Relaxed structures: GaSe

Films of GaSe with (11-20) faces were cut to different thicknesses. Each has the bulk's composition, and bare surfaces. The in-plane lattice was held at the bulk's, and all atoms relaxed.

The (11-20) surface of GaSe (P63/mmc), 3.8 Å film, relaxed in PBE (VASP):
8
Lattice="6.7674 0 0 0 6.6445 0 0 0 14.9181" pbc="T T F"
Se 5.076 1.661 6.292
Se 1.692 4.983 6.292
Ga 0 0 7.459
Ga 3.384 0 7.459
Ga 0 3.322 7.459
Ga 3.384 3.322 7.459
Se 1.692 1.661 8.626
Se 5.076 4.983 8.626

The (11-20) surface of GaSe (P63/mmc), 5.8 Å film, relaxed in PBE (VASP):
12
Lattice="6.7674 0 0 0 6.6445 0 0 0 16.8362" pbc="T T F"
Se 5.076 1.092 6.583
Ga 0 3.322 6.64
Ga 3.384 3.322 6.64
Se 1.692 5.553 6.583
Ga 0 0 8.418
Ga 3.384 0 8.418
Se 1.692 2.189 8.418
Se 5.076 4.456 8.418
Ga 0 3.322 10.196
Ga 3.384 3.322 10.196
Se 5.076 1.092 10.254
Se 1.692 5.553 10.254

The (11-20) surface of GaSe (P63/mmc), 7.7 Å film, relaxed in PBE (VASP):
16
Lattice="6.7674 0 0 0 6.6445 0 0 0 18.7543" pbc="T T F"
Se 5.076 1.266 5.849
Se 1.692 5.379 5.849
Ga 0 0 7.117
Ga 3.384 0 7.117
Ga 0 3.322 7.623
Ga 3.384 3.322 7.623
Se 1.692 1.115 8.595
Se 5.076 5.529 8.595
Se 5.076 2.207 10.16
Se 1.692 4.438 10.16
Ga 0 0 11.132
Ga 3.384 0 11.132
Ga 0 3.322 11.637
Ga 3.384 3.322 11.637
Se 1.692 2.057 12.905
Se 5.076 4.588 12.905
